Computed properties of FeNi3B3 (Cc)

The starting structure is that of Ni4B3 (C2/c), with 1/4 of the Ni replaced by Fe in one ordered arrangement.

We optimised the atoms and lattice with plane-wave PBE in VASP, keeping the symmetry. For comparison we relaxed it with the machine-learned potential SevenNet-l3i5.

Computing times, on virtual CPUs of a shared server
Method | k-points | One run
PBE (VASP) | 8×8×4 | 5.5 min on 16 CPUs
SevenNet-l3i5 | n/a | 2 s on 1 CPU
One run is the wall time to compute the 14-atom cell from scratch, at fixed geometry with those k-points, plus any analysis of its bands, orbitals and charges, which differs between methods.

The density of states is a broadened average over interpolated bands, and can be 20% or more from the value at the Fermi level itself. The spins were started parallel, and another order may lie lower. The k-mesh alone can make changes of about 3% in the density of states, so its trend here is hardly resolved.

The crystal is monoclinic (Cc). Its primitive cell in extended XYZ format, in Å:
14
Lattice="1.0221 -3.8921 0 4.0241 0 0 -1.2616 0.973 7.6283" pbc="T T T"
B 3.413 -2.099 4.264
B 3.528 -3.255 0.45
B 0.224 0.305 7.188
B 3.494 -0.065 1.877
B 0.393 -0.78 3.374
B 0.32 -2.877 5.691
Fe 0.362 -0.738 5.442
Fe 1.436 -0.649 1.627
Ni 2.343 -2.258 6.018
Ni 1.499 -2.747 0.119
Ni 2.407 -0.266 3.934
Ni 2.26 -0.203 7.512
Ni 1.402 -2.621 3.698
Ni 3.41 -2.18 2.204

Property | PBE | SevenNet-l3i5
Formation energy (eV/atom) | −0.252 | −0.285
Spin moment per atom (μB) | 0.18 | n/a
Volume per atom (Å³) | 8.53 | 8.61
Bulk modulus (GPa) | n/a | 220
Density of states within 0.4 eV of E_F (states/eV per atom) | 0.58 | n/a

It has no band gap in PBE, and the states at the Fermi level are mainly Ni d and Fe d.

At 0 K, SevenNet-l3i5 finds no imaginary vibration in a supercell of 56 atoms.